Relaxed structures: Cd4SSeTe2

Biaxial strain was applied to Cd4SSeTe2 in the (0001) plane. Positive strain is tensile. Indices refer to the conventional cell of the ordered crystal (R3m). The atoms and the rest of the lattice relaxed, so that the only stress is the imposed one.

Cd4SSeTe2 (R3m), +1.5% biaxial strain in the (0001) plane, relaxed in PBE (VASP):
{"group": "R3m", "cell": {"a": 4.554, "c": 43.474}, "sites": [["Cd", "3a", 0, 0, 0.0074], ["Cd", "3a", 0, 0, 0.2509], ["Cd", "3a", 0, 0, 0.4947], ["Cd", "3a", 0, 0, 0.7482], ["S", "3a", 0, 0, 0.689], ["Se", "3a", 0, 0, 0.433], ["Te", "3a", 0, 0, 0.1854], ["Te", "3a", 0, 0, 0.9415]]}

Cd4SSeTe2 (R3m), +3% biaxial strain in the (0001) plane, relaxed in PBE (VASP):
{"group": "R3m", "cell": {"a": 4.621, "c": 42.986}, "sites": [["Cd", "3a", 0, 0, 0.0076], ["Cd", "3a", 0, 0, 0.2513], ["Cd", "3a", 0, 0, 0.4951], ["Cd", "3a", 0, 0, 0.7485], ["S", "3a", 0, 0, 0.6887], ["Se", "3a", 0, 0, 0.4327], ["Te", "3a", 0, 0, 0.185], ["Te", "3a", 0, 0, 0.9411]]}

Cd4SSeTe2 (R3m), +4.5% biaxial strain in the (0001) plane, relaxed in PBE (VASP):
{"group": "R3m", "cell": {"a": 4.689, "c": 42.514}, "sites": [["Cd", "3a", 0, 0, 0.2512], ["Cd", "3a", 0, 0, 0.5045], ["Cd", "3a", 0, 0, 0.7482], ["Cd", "3a", 0, 0, 0.9921], ["S", "3a", 0, 0, 0.3116], ["Se", "3a", 0, 0, 0.5676], ["Te", "3a", 0, 0, 0.0594], ["Te", "3a", 0, 0, 0.8154]]}

Cd4SSeTe2 (R3m), +4.5% biaxial strain in the (0001) plane, other dimensions held, relaxed in PBE (VASP):
{"group": "R3m", "cell": {"a": 4.689, "c": 43.977}, "sites": [["Cd", "3a", 0, 0, 0.2517], ["Cd", "3a", 0, 0, 0.5049], ["Cd", "3a", 0, 0, 0.7489], ["Cd", "3a", 0, 0, 0.993], ["S", "3a", 0, 0, 0.3108], ["Se", "3a", 0, 0, 0.5668], ["Te", "3a", 0, 0, 0.059], ["Te", "3a", 0, 0, 0.8149]]}
